Relaxed structures: Sc4In2GaN7

A uniaxial stress strained Sc4In2GaN7 along [001]. Positive strain is tensile. The atoms and the rest of the lattice relaxed, so that the only stress is the imposed one.

Sc4In2GaN7 (I4mm), relaxed in PBEsol (VASP):
{"group": "I4mm", "cell": {"a": 3.189, "c": 31.422}, "sites": [["Ga", "2a", 0, 0, 0.286], ["In", "2a", 0, 0, 0.4274], ["In", "2a", 0, 0, 0.716], ["N", "2a", 0, 0, 0.0726], ["N", "2a", 0, 0, 0.218], ["N", "2a", 0, 0, 0.3527], ["N", "2a", 0, 0, 0.5025], ["N", "2a", 0, 0, 0.6419], ["N", "2a", 0, 0, 0.7858], ["N", "2a", 0, 0, 0.9279], ["Sc", "2a", 0, 0, 0.0009], ["Sc", "2a", 0, 0, 0.1432], ["Sc", "2a", 0, 0, 0.5721], ["Sc", "2a", 0, 0, 0.8531]]}

Sc4In2GaN7 (I4mm), +0.8% uniaxial strain along [001], relaxed in r2SCAN (VASP):
{"group": "I4mm", "cell": {"a": 3.201, "c": 31.813}, "sites": [["Ga", "2a", 0, 0, 0.2859], ["In", "2a", 0, 0, 0.4272], ["In", "2a", 0, 0, 0.7164], ["N", "2a", 0, 0, 0.0727], ["N", "2a", 0, 0, 0.2183], ["N", "2a", 0, 0, 0.3524], ["N", "2a", 0, 0, 0.5023], ["N", "2a", 0, 0, 0.6423], ["N", "2a", 0, 0, 0.7858], ["N", "2a", 0, 0, 0.9278], ["Sc", "2a", 0, 0, 0.0007], ["Sc", "2a", 0, 0, 0.1434], ["Sc", "2a", 0, 0, 0.5722], ["Sc", "2a", 0, 0, 0.8527]]}

Sc4In2GaN7 (I4mm), +0.8% uniaxial strain along [001], relaxed in PBEsol (VASP):
{"group": "I4mm", "cell": {"a": 3.182, "c": 31.673}, "sites": [["Ga", "2a", 0, 0, 0.2859], ["In", "2a", 0, 0, 0.4274], ["In", "2a", 0, 0, 0.716], ["N", "2a", 0, 0, 0.0726], ["N", "2a", 0, 0, 0.218], ["N", "2a", 0, 0, 0.3526], ["N", "2a", 0, 0, 0.5027], ["N", "2a", 0, 0, 0.6418], ["N", "2a", 0, 0, 0.7859], ["N", "2a", 0, 0, 0.928], ["Sc", "2a", 0, 0, 0.001], ["Sc", "2a", 0, 0, 0.143], ["Sc", "2a", 0, 0, 0.5721], ["Sc", "2a", 0, 0, 0.853]]}

Sc4In2GaN7 (I4mm), +1.6% uniaxial strain along [001], relaxed in r2SCAN (VASP):
{"group": "I4mm", "cell": {"a": 3.194, "c": 32.066}, "sites": [["Ga", "2a", 0, 0, 0.2858], ["In", "2a", 0, 0, 0.4272], ["In", "2a", 0, 0, 0.7165], ["N", "2a", 0, 0, 0.0727], ["N", "2a", 0, 0, 0.2183], ["N", "2a", 0, 0, 0.3523], ["N", "2a", 0, 0, 0.5024], ["N", "2a", 0, 0, 0.6423], ["N", "2a", 0, 0, 0.7858], ["N", "2a", 0, 0, 0.9279], ["Sc", "2a", 0, 0, 0.0008], ["Sc", "2a", 0, 0, 0.1432], ["Sc", "2a", 0, 0, 0.5722], ["Sc", "2a", 0, 0, 0.8525]]}

Sc4In2GaN7 (I4mm), +1.6% uniaxial strain along [001], relaxed in PBEsol (VASP):
{"group": "I4mm", "cell": {"a": 3.176, "c": 31.924}, "sites": [["Ga", "2a", 0, 0, 0.2859], ["In", "2a", 0, 0, 0.4275], ["In", "2a", 0, 0, 0.7161], ["N", "2a", 0, 0, 0.0726], ["N", "2a", 0, 0, 0.218], ["N", "2a", 0, 0, 0.3526], ["N", "2a", 0, 0, 0.5028], ["N", "2a", 0, 0, 0.6417], ["N", "2a", 0, 0, 0.7859], ["N", "2a", 0, 0, 0.9282], ["Sc", "2a", 0, 0, 0.0011], ["Sc", "2a", 0, 0, 0.1427], ["Sc", "2a", 0, 0, 0.5721], ["Sc", "2a", 0, 0, 0.8528]]}

Sc4In2GaN7 (I4mm), +2.4% uniaxial strain along [001], relaxed in r2SCAN (VASP):
{"group": "I4mm", "cell": {"a": 3.188, "c": 32.318}, "sites": [["Ga", "2a", 0, 0, 0.2859], ["In", "2a", 0, 0, 0.4273], ["In", "2a", 0, 0, 0.7165], ["N", "2a", 0, 0, 0.0727], ["N", "2a", 0, 0, 0.2183], ["N", "2a", 0, 0, 0.3524], ["N", "2a", 0, 0, 0.5026], ["N", "2a", 0, 0, 0.6421], ["N", "2a", 0, 0, 0.7859], ["N", "2a", 0, 0, 0.928], ["Sc", "2a", 0, 0, 0.0009], ["Sc", "2a", 0, 0, 0.1429], ["Sc", "2a", 0, 0, 0.5721], ["Sc", "2a", 0, 0, 0.8524]]}

Sc4In2GaN7 (I4mm), +2.4% uniaxial strain along [001], relaxed in PBEsol (VASP):
{"group": "I4mm", "cell": {"a": 3.17, "c": 32.175}, "sites": [["Ga", "2a", 0, 0, 0.2859], ["In", "2a", 0, 0, 0.4275], ["In", "2a", 0, 0, 0.7161], ["N", "2a", 0, 0, 0.0726], ["N", "2a", 0, 0, 0.218], ["N", "2a", 0, 0, 0.3526], ["N", "2a", 0, 0, 0.503], ["N", "2a", 0, 0, 0.6416], ["N", "2a", 0, 0, 0.7859], ["N", "2a", 0, 0, 0.9283], ["Sc", "2a", 0, 0, 0.0013], ["Sc", "2a", 0, 0, 0.1425], ["Sc", "2a", 0, 0, 0.5721], ["Sc", "2a", 0, 0, 0.8527]]}

Sc4In2GaN7 (I4mm), +2.4% uniaxial strain along [001], other dimensions held, relaxed in r2SCAN (VASP):
{"group": "I4mm", "cell": {"a": 3.208, "c": 32.318}, "sites": [["Ga", "2a", 0, 0, 0.2858], ["In", "2a", 0, 0, 0.4272], ["In", "2a", 0, 0, 0.7166], ["N", "2a", 0, 0, 0.0727], ["N", "2a", 0, 0, 0.2185], ["N", "2a", 0, 0, 0.3523], ["N", "2a", 0, 0, 0.5026], ["N", "2a", 0, 0, 0.6422], ["N", "2a", 0, 0, 0.7858], ["N", "2a", 0, 0, 0.928], ["Sc", "2a", 0, 0, 0.0009], ["Sc", "2a", 0, 0, 0.1429], ["Sc", "2a", 0, 0, 0.5721], ["Sc", "2a", 0, 0, 0.8523]]}

Sc4In2GaN7 (I4mm), +2.4% uniaxial strain along [001], other dimensions held, relaxed in PBEsol (VASP):
{"group": "I4mm", "cell": {"a": 3.189, "c": 32.175}, "sites": [["Ga", "2a", 0, 0, 0.2858], ["In", "2a", 0, 0, 0.4275], ["In", "2a", 0, 0, 0.7162], ["N", "2a", 0, 0, 0.0727], ["N", "2a", 0, 0, 0.2181], ["N", "2a", 0, 0, 0.3525], ["N", "2a", 0, 0, 0.503], ["N", "2a", 0, 0, 0.6416], ["N", "2a", 0, 0, 0.7859], ["N", "2a", 0, 0, 0.9283], ["Sc", "2a", 0, 0, 0.0012], ["Sc", "2a", 0, 0, 0.1425], ["Sc", "2a", 0, 0, 0.5721], ["Sc", "2a", 0, 0, 0.8525]]}
